Relaxed structures: SrSnZr2O6

Hydrostatic pressure was applied to SrSnZr2O6. The atoms and the lattice relaxed at each pressure.

SrSnZr2O6 (R3), relaxed in HSE06 (VASP):
{"group": "R3", "cell": {"a": 5.553, "c": 18.001}, "sites": [["O", "9b", 0.0098, 0.6492, 0.9334], ["O", "9b", 0.0393, 0.3389, 0.3923], ["Sn", "3a", 0, 0, 0.8858], ["Sr", "3a", 0, 0, 0.1333], ["Zr", "3a", 0, 0, 0.3394], ["Zr", "3a", 0, 0, 0.6643]]}

SrSnZr2O6 (R3), relaxed in PBEsol (VASP):
{"group": "R3", "cell": {"a": 5.575, "c": 17.141}, "sites": [["O", "9b", 0.013, 0.6396, 0.9296], ["O", "9b", 0.045, 0.3429, 0.3966], ["Sn", "3a", 0, 0, 0.8803], ["Sr", "3a", 0, 0, 0.1374], ["Zr", "3a", 0, 0, 0.3428], ["Zr", "3a", 0, 0, 0.6609]]}

SrSnZr2O6 (R3), at 4 GPa, relaxed in HSE06 (VASP):
{"group": "R3", "cell": {"a": 5.691, "c": 15.162}, "sites": [["O", "9b", 0.0211, 0.5892, 0.9233], ["O", "9b", 0.0946, 0.3565, 0.4152], ["Sn", "3a", 0, 0, 0.8592], ["Sr", "3a", 0, 0, 0.1286], ["Zr", "3a", 0, 0, 0.3483], ["Zr", "3a", 0, 0, 0.6483]]}

SrSnZr2O6 (R3), at 4 GPa, relaxed in PBEsol (VASP):
{"group": "R3", "cell": {"a": 5.674, "c": 14.958}, "sites": [["O", "9b", 0.0215, 0.5941, 0.9217], ["O", "9b", 0.0945, 0.3561, 0.4156], ["Sn", "3a", 0, 0, 0.864], ["Sr", "3a", 0, 0, 0.1266], ["Zr", "3a", 0, 0, 0.3492], ["Zr", "3a", 0, 0, 0.6482]]}

SrSnZr2O6 (R3), at 8 GPa, relaxed in HSE06 (VASP):
{"group": "R3", "cell": {"a": 5.669, "c": 14.588}, "sites": [["O", "9b", 0.0252, 0.4355, 0.915], ["O", "9b", 0.1034, 0.7475, 0.4129], ["Sn", "3a", 0, 0, 0.1353], ["Sr", "3a", 0, 0, 0.8774], ["Zr", "3a", 0, 0, 0.3531], ["Zr", "3a", 0, 0, 0.6507]]}

SrSnZr2O6 (R3), at 8 GPa, relaxed in PBEsol (VASP):
{"group": "R3", "cell": {"a": 5.654, "c": 14.448}, "sites": [["O", "9b", 0.025, 0.4352, 0.9146], ["O", "9b", 0.1006, 0.7441, 0.4142], ["Sn", "3a", 0, 0, 0.1319], ["Sr", "3a", 0, 0, 0.8787], ["Zr", "3a", 0, 0, 0.3533], ["Zr", "3a", 0, 0, 0.6499]]}

SrSnZr2O6 (R3), at 8 GPa, relaxed in r2SCAN (VASP):
{"group": "R3", "cell": {"a": 5.688, "c": 14.461}, "sites": [["O", "9b", 0.0233, 0.5853, 0.9193], ["O", "9b", 0.1058, 0.359, 0.4198], ["Sn", "3a", 0, 0, 0.8665], ["Sr", "3a", 0, 0, 0.1203], ["Zr", "3a", 0, 0, 0.3501], ["Zr", "3a", 0, 0, 0.6459]]}

SrSnZr2O6 (R3), at 16 GPa, relaxed in HSE06 (VASP):
{"group": "R3", "cell": {"a": 5.613, "c": 13.965}, "sites": [["O", "9b", 0.0273, 0.4425, 0.9114], ["O", "9b", 0.1059, 0.748, 0.4161], ["Sn", "3a", 0, 0, 0.1295], ["Sr", "3a", 0, 0, 0.8839], ["Zr", "3a", 0, 0, 0.3548], ["Zr", "3a", 0, 0, 0.6492]]}

SrSnZr2O6 (R3), at 16 GPa, relaxed in PBEsol (VASP):
{"group": "R3", "cell": {"a": 5.593, "c": 13.882}, "sites": [["O", "9b", 0.027, 0.4418, 0.9111], ["O", "9b", 0.104, 0.7455, 0.4172], ["Sn", "3a", 0, 0, 0.1269], ["Sr", "3a", 0, 0, 0.8846], ["Zr", "3a", 0, 0, 0.3548], ["Zr", "3a", 0, 0, 0.6486]]}

SrSnZr2O6 (R3), at 16 GPa, relaxed in r2SCAN (VASP):
{"group": "R3", "cell": {"a": 5.626, "c": 13.937}, "sites": [["O", "9b", 0.0275, 0.444, 0.9107], ["O", "9b", 0.1062, 0.7479, 0.4168], ["Sn", "3a", 0, 0, 0.1285], ["Sr", "3a", 0, 0, 0.8849], ["Zr", "3a", 0, 0, 0.3554], ["Zr", "3a", 0, 0, 0.6486]]}
